Relaxed structures: Ca2Pt3CuAl4

One point defect at a time was put into Ca2Pt3CuAl4: Al vacancy (site 1 of 3); Al-on-Pt antisite (4-fold site); Ca-on-Pt antisite (5-fold site). The perfect cell has 30 atoms. Its lattice was held, and the atoms relaxed.

Ca2Pt3CuAl4 (P-4m2), relaxed in r2SCAN:
{"group": "P-4m2", "cell": {"a": 4.292, "c": 10.066}, "sites": [["Al", "1c", 0.5, 0.5, 0.5], ["Al", "1d", 0, 0, 0.5], ["Al", "2g", 0, 0.5, 0.8788], ["Ca", "2g", 0, 0.5, 0.2431], ["Cu", "1b", 0.5, 0.5, 0], ["Pt", "1a", 0, 0, 0], ["Pt", "2g", 0, 0.5, 0.633]]}

Ca2Pt3CuAl4 (started in P-4m2), relaxed in PBEsol (doubtful: it relaxed to a cell whose proportions differ from the given one's by over 8%):
{"group": "C222", "cell": {"a": 5.873, "b": 5.874, "c": 10.544}, "sites": [["Al", "2c", 0, 0.5, 0.5], ["Al", "2d", 0, 0, 0.5], ["Al", "4k", 0.25, 0.25, 0.1266], ["Ca", "4k", 0.25, 0.25, 0.7528], ["Cu", "2b", 0, 0.5, 0], ["Pt", "2a", 0, 0, 0], ["Pt", "4k", 0.25, 0.25, 0.3635]]}

A neutral Al vacancy (site 1 of 3) in Ca2Pt3CuAl4 (P-4m2), 30-atom cell, relaxed in r2SCAN:
{"group": "C222", "cell": {"a": 6.07, "b": 18.21, "c": 10.066}, "sites": [["Al", "2d", 0, 0, 0.5], ["Al", "4h", 0, 0.1684, 0.5], ["Al", "4h", 0, 0.3315, 0.5], ["Al", "4k", 0.25, 0.25, 0.886], ["Al", "8l", 0.2497, 0.419, 0.1273], ["Ca", "4k", 0.25, 0.25, 0.2398], ["Ca", "8l", 0.2457, 0.4172, 0.7479], ["Cu", "2b", 0, 0.5, 0], ["Cu", "4g", 0, 0.1608, 0], ["Pt", "2a", 0, 0, 0], ["Pt", "4g", 0, 0.3372, 0], ["Pt", "4k", 0.25, 0.25, 0.6378], ["Pt", "8l", 0.2476, 0.0848, 0.3723]]}

A neutral Al vacancy (site 1 of 3) in Ca2Pt3CuAl4 (P-4m2), 30-atom cell, relaxed in PBEsol (doubtful: it relaxed to a cell whose proportions differ from the given one's by over 8%):
{"group": "C222", "cell": {"a": 5.873, "b": 17.622, "c": 10.544}, "sites": [["Al", "2d", 0, 0, 0.5], ["Al", "4h", 0, 0.1663, 0.5], ["Al", "4h", 0, 0.3354, 0.5], ["Al", "4k", 0.25, 0.25, 0.8735], ["Al", "8l", 0.2492, 0.4173, 0.1282], ["Ca", "4k", 0.25, 0.25, 0.2483], ["Ca", "8l", 0.2488, 0.4175, 0.747], ["Cu", "2b", 0, 0.5, 0], ["Cu", "4g", 0, 0.1654, 0], ["Pt", "2a", 0, 0, 0], ["Pt", "4g", 0, 0.3339, 0], ["Pt", "4k", 0.25, 0.25, 0.6358], ["Pt", "8l", 0.2468, 0.0835, 0.3643]]}

A neutral Al-on-Pt antisite (4-fold site) in Ca2Pt3CuAl4 (P-4m2), 30-atom cell, relaxed in r2SCAN:
{"group": "C222", "cell": {"a": 6.07, "b": 18.21, "c": 10.066}, "sites": [["Al", "2a", 0, 0, 0], ["Al", "2c", 0, 0.5, 0.5], ["Al", "2d", 0, 0, 0.5], ["Al", "4h", 0, 0.1725, 0.5], ["Al", "4h", 0, 0.3274, 0.5], ["Al", "4k", 0.25, 0.25, 0.8949], ["Al", "8l", 0.235, 0.4189, 0.1374], ["Ca", "4k", 0.25, 0.25, 0.2359], ["Ca", "8l", 0.244, 0.0855, 0.7504], ["Cu", "2b", 0, 0.5, 0], ["Cu", "4g", 0, 0.1524, 0], ["Pt", "4g", 0, 0.3393, 0], ["Pt", "4k", 0.25, 0.25, 0.645], ["Pt", "8l", 0.2488, 0.4135, 0.3784]]}

A neutral Al-on-Pt antisite (4-fold site) in Ca2Pt3CuAl4 (P-4m2), 30-atom cell, relaxed in PBEsol (doubtful: it relaxed to a cell whose proportions differ from the given one's by over 8%):
{"group": "C222", "cell": {"a": 5.873, "b": 17.622, "c": 10.544}, "sites": [["Al", "2a", 0, 0, 0], ["Al", "2c", 0, 0.5, 0.5], ["Al", "2d", 0, 0, 0.5], ["Al", "4h", 0, 0.1699, 0.5], ["Al", "4h", 0, 0.3296, 0.5], ["Al", "4k", 0.25, 0.25, 0.8835], ["Al", "8l", 0.2343, 0.4172, 0.1377], ["Ca", "4k", 0.25, 0.25, 0.2413], ["Ca", "8l", 0.2425, 0.0844, 0.7486], ["Cu", "2b", 0, 0.5, 0], ["Cu", "4g", 0, 0.1573, 0], ["Pt", "4g", 0, 0.3371, 0], ["Pt", "4k", 0.25, 0.25, 0.6431], ["Pt", "8l", 0.248, 0.4145, 0.3704]]}

A neutral Ca-on-Pt antisite (5-fold site) in Ca2Pt3CuAl4 (P-4m2), 30-atom cell, relaxed in r2SCAN:
30
Lattice="-4.2924 4.2924 0 -8.5845 -4.2921 0 0 0 10.0658" pbc="T T T"
Cu -6.362 -2.345 0.07
Cu -10.807 -1.947 0.07
Pt -12.701 -0.087 0.111
Pt -8.761 0.087 0.111
Al -6.522 -0.1 1.069
Al -2.062 0.1 1.069
Al -10.731 0 1.597
Ca -4.177 -2.035 2.296
Ca -4.407 2.035 2.296
Ca -8.585 -2.146 2.587
Pt -2.211 -0.067 3.521
Pt -6.374 0.067 3.521
Pt -10.731 0 4.009
Al -6.153 -1.991 4.799
Al -8.428 0.282 4.813
Al -2.432 1.991 4.799
Al -4.449 4.011 4.813
Al -4.292 0 5.021
Al -6.438 2.146 5.019
Pt -4.278 -2.132 6.405
Pt -4.307 2.132 6.405
Ca -8.585 -2.146 6.451
Ca -2.246 -0.096 7.667
Ca -10.731 0 7.69
Ca -6.338 0.096 7.667
Al -8.603 2.132 8.84
Al -4.274 2.16 8.84
Al -8.585 -2.146 9.333
Pt -4.292 0 10.019
Cu -6.438 2.146 10.015

A neutral Ca-on-Pt antisite (5-fold site) in Ca2Pt3CuAl4 (P-4m2), 30-atom cell, relaxed in PBEsol (doubtful: it relaxed to a cell whose proportions differ from the given one's by over 8%):
30
Lattice="-4.1528 4.1528 0 -8.3067 -4.1539 0 0 0 10.5444" pbc="T T T"
Cu -5.988 -1.944 -0.001
Pt -8.195 0.243 0.044
Cu -2.318 1.943 -0.001
Pt -4.264 3.909 0.044
Al -10.383 -0.001 1.161
Al -6.164 0.04 1.381
Al -2.143 -0.04 1.381
Ca -8.307 -2.077 2.593
Ca -8.297 2.068 2.576
Ca -4.163 2.084 2.576
Pt -10.383 -0.001 3.637
Pt -6.182 0.047 3.831
Pt -2.124 -0.048 3.831
Al -10.407 -2.052 5.074
Al -6.206 -2.103 5.074
Al -12.434 -0.02 5.08
Al -8.331 0.018 5.08
Al -4.153 0 5.338
Al -6.23 2.076 5.34
Pt -8.42 1.967 6.627
Pt -4.04 2.185 6.627
Ca -8.307 -2.077 7.156
Ca -2.176 -0.104 7.91
Ca -6.131 0.104 7.91
Ca -10.383 -0.001 8.29
Al -4.114 -2.02 9.044
Al -4.192 2.019 9.044
Al -8.307 -2.077 10.008
Pt -4.153 0 10.488
Cu -6.23 2.076 10.479
